Relaxed structures: HfZr3O

In HfZr3O, one O atom in 7 was replaced by N, F or Cl. All runs used one cell of 35 atoms, in which the atoms and the lattice relaxed.

HfZr3O (R-3m), relaxed in r2SCAN:
{"group": "R-3m", "cell": {"a": 6.415, "c": 7.854}, "sites": [["Hf", "3a", 0, 0, 0], ["O", "3b", 0, 0, 0.5], ["Zr", "9e", 0, 0.5, 0]]}

HfZr3O (started in R-3m), relaxed in PBEsol:
{"group": "Pm-3m", "cell": {"a": 4.484}, "sites": [["Hf", "1a", 0, 0, 0], ["O", "1b", 0.5, 0.5, 0.5], ["Zr", "3c", 0, 0.5, 0.5]]}

HfZr3O (R-3m), relaxed in r2SCAN+D3(BJ):
{"group": "R-3m", "cell": {"a": 6.386, "c": 7.818}, "sites": [["Hf", "3a", 0, 0, 0], ["O", "3b", 0, 0, 0.5], ["Zr", "9e", 0, 0.5, 0]]}

HfZr3O (R-3m), relaxed in HSE06:
{"group": "R-3m", "cell": {"a": 6.408, "c": 7.845}, "sites": [["Hf", "3a", 0, 0, 0], ["O", "3b", 0, 0, 0.5], ["Zr", "9e", 0, 0.5, 0]]}

N substituting for O in HfZr3O (R-3m), 1 in 7, relaxed in r2SCAN:
{"group": "R-3", "cell": {"a": 16.98, "c": 7.858}, "sites": [["Hf", "3b", 0, 0, 0.5], ["Hf", "18f", 0.0479, 0.8085, 0.1677], ["N", "3a", 0, 0, 0], ["O", "18f", 0.0478, 0.8097, 0.6669], ["Zr", "9d", 0, 0.5, 0.5], ["Zr", "18f", 0.0238, 0.9056, 0.835], ["Zr", "18f", 0.0241, 0.4051, 0.8329], ["Zr", "18f", 0.0712, 0.214, 0.4998]]}

N substituting for O in HfZr3O (R-3m), 1 in 7, relaxed in PBEsol:
{"group": "R-3", "cell": {"a": 16.788, "c": 7.769}, "sites": [["Hf", "3b", 0, 0, 0.5], ["Hf", "18f", 0.0479, 0.8086, 0.1676], ["N", "3a", 0, 0, 0], ["O", "18f", 0.0478, 0.8096, 0.6666], ["Zr", "9d", 0, 0.5, 0.5], ["Zr", "18f", 0.0238, 0.9056, 0.8349], ["Zr", "18f", 0.0242, 0.4051, 0.8331], ["Zr", "18f", 0.0712, 0.2139, 0.4999]]}

N substituting for O in HfZr3O (R-3m), 1 in 7, relaxed in r2SCAN+D3(BJ):
{"group": "R-3", "cell": {"a": 16.901, "c": 7.822}, "sites": [["Hf", "3b", 0, 0, 0.5], ["Hf", "18f", 0.0479, 0.8085, 0.1677], ["N", "3a", 0, 0, 0], ["O", "18f", 0.0478, 0.8097, 0.6669], ["Zr", "9d", 0, 0.5, 0.5], ["Zr", "18f", 0.0238, 0.9056, 0.8349], ["Zr", "18f", 0.0241, 0.4051, 0.8329], ["Zr", "18f", 0.0712, 0.214, 0.4999]]}

N substituting for O in HfZr3O (R-3m), 1 in 7, relaxed in HSE06:
{"group": "R-3", "cell": {"a": 16.962, "c": 7.848}, "sites": [["Hf", "3b", 0, 0, 0.5], ["Hf", "18f", 0.0479, 0.8086, 0.1677], ["N", "3a", 0, 0, 0], ["O", "18f", 0.0477, 0.8098, 0.6671], ["Zr", "9d", 0, 0.5, 0.5], ["Zr", "18f", 0.0237, 0.9057, 0.8351], ["Zr", "18f", 0.024, 0.405, 0.833], ["Zr", "18f", 0.0712, 0.2141, 0.4998]]}

F substituting for O in HfZr3O (R-3m), 1 in 7, relaxed in r2SCAN:
{"group": "R-3", "cell": {"a": 17.012, "c": 7.873}, "sites": [["F", "3a", 0, 0, 0], ["Hf", "3b", 0, 0, 0.5], ["Hf", "18f", 0.0472, 0.8108, 0.1651], ["O", "18f", 0.0478, 0.8085, 0.6645], ["Zr", "9d", 0, 0.5, 0.5], ["Zr", "18f", 0.0232, 0.4038, 0.8352], ["Zr", "18f", 0.0243, 0.9019, 0.8278], ["Zr", "18f", 0.072, 0.2155, 0.5001]]}

F substituting for O in HfZr3O (R-3m), 1 in 7, relaxed in PBEsol:
{"group": "R-3", "cell": {"a": 16.815, "c": 7.785}, "sites": [["F", "3a", 0, 0, 0], ["Hf", "3b", 0, 0, 0.5], ["Hf", "18f", 0.0472, 0.8108, 0.165], ["O", "18f", 0.0478, 0.8086, 0.6648], ["Zr", "9d", 0, 0.5, 0.5], ["Zr", "18f", 0.0231, 0.4038, 0.8351], ["Zr", "18f", 0.0243, 0.9019, 0.8279], ["Zr", "18f", 0.0721, 0.2156, 0.5]]}

F substituting for O in HfZr3O (R-3m), 1 in 7, relaxed in r2SCAN+D3(BJ):
{"group": "R-3", "cell": {"a": 16.931, "c": 7.836}, "sites": [["F", "3a", 0, 0, 0], ["Hf", "3b", 0, 0, 0.5], ["Hf", "18f", 0.0472, 0.8108, 0.1651], ["O", "18f", 0.0478, 0.8086, 0.6647], ["Zr", "9d", 0, 0.5, 0.5], ["Zr", "18f", 0.0232, 0.4039, 0.8352], ["Zr", "18f", 0.0242, 0.9021, 0.8281], ["Zr", "18f", 0.072, 0.2155, 0.5001]]}

F substituting for O in HfZr3O (R-3m), 1 in 7, relaxed in HSE06:
{"group": "R-3", "cell": {"a": 16.995, "c": 7.868}, "sites": [["F", "3a", 0, 0, 0], ["Hf", "3b", 0, 0, 0.5], ["Hf", "18f", 0.0473, 0.8107, 0.1653], ["O", "18f", 0.0479, 0.8084, 0.6643], ["Zr", "9d", 0, 0.5, 0.5], ["Zr", "18f", 0.0232, 0.4039, 0.8352], ["Zr", "18f", 0.0243, 0.9017, 0.8273], ["Zr", "18f", 0.0719, 0.2154, 0.5002]]}

Cl substituting for O in HfZr3O (R-3m), 1 in 7, relaxed in r2SCAN:
{"group": "R-3", "cell": {"a": 17.13, "c": 7.929}, "sites": [["Cl", "3a", 0, 0, 0], ["Hf", "3b", 0, 0, 0.5], ["Hf", "18f", 0.0474, 0.8102, 0.1652], ["O", "18f", 0.0488, 0.8072, 0.6607], ["Zr", "9d", 0, 0.5, 0.5], ["Zr", "18f", 0.0227, 0.4027, 0.8385], ["Zr", "18f", 0.0252, 0.8976, 0.8199], ["Zr", "18f", 0.0726, 0.2173, 0.4997]]}

Cl substituting for O in HfZr3O (R-3m), 1 in 7, relaxed in PBEsol:
{"group": "R-3", "cell": {"a": 16.938, "c": 7.838}, "sites": [["Cl", "3a", 0, 0, 0], ["Hf", "3b", 0, 0, 0.5], ["Hf", "18f", 0.0474, 0.8102, 0.1647], ["O", "18f", 0.0489, 0.8071, 0.6603], ["Zr", "9d", 0, 0.5, 0.5], ["Zr", "18f", 0.0228, 0.4026, 0.8391], ["Zr", "18f", 0.0252, 0.8976, 0.8199], ["Zr", "18f", 0.0726, 0.2175, 0.4998]]}

Cl substituting for O in HfZr3O (R-3m), 1 in 7, relaxed in r2SCAN+D3(BJ):
{"group": "R-3", "cell": {"a": 17.051, "c": 7.891}, "sites": [["Cl", "3a", 0, 0, 0], ["Hf", "3b", 0, 0, 0.5], ["Hf", "18f", 0.0474, 0.8102, 0.1651], ["O", "18f", 0.0488, 0.8072, 0.6606], ["Zr", "9d", 0, 0.5, 0.5], ["Zr", "18f", 0.0228, 0.4027, 0.8387], ["Zr", "18f", 0.0252, 0.8977, 0.82], ["Zr", "18f", 0.0725, 0.2173, 0.4997]]}

Cl substituting for O in HfZr3O (R-3m), 1 in 7, relaxed in HSE06:
{"group": "R-3", "cell": {"a": 17.1, "c": 7.921}, "sites": [["Cl", "3a", 0, 0, 0], ["Hf", "3b", 0, 0, 0.5], ["Hf", "18f", 0.0474, 0.8103, 0.1651], ["O", "18f", 0.0488, 0.8072, 0.6607], ["Zr", "9d", 0, 0.5, 0.5], ["Zr", "18f", 0.0228, 0.4029, 0.8382], ["Zr", "18f", 0.0253, 0.8976, 0.8197], ["Zr", "18f", 0.0725, 0.2169, 0.4997]]}
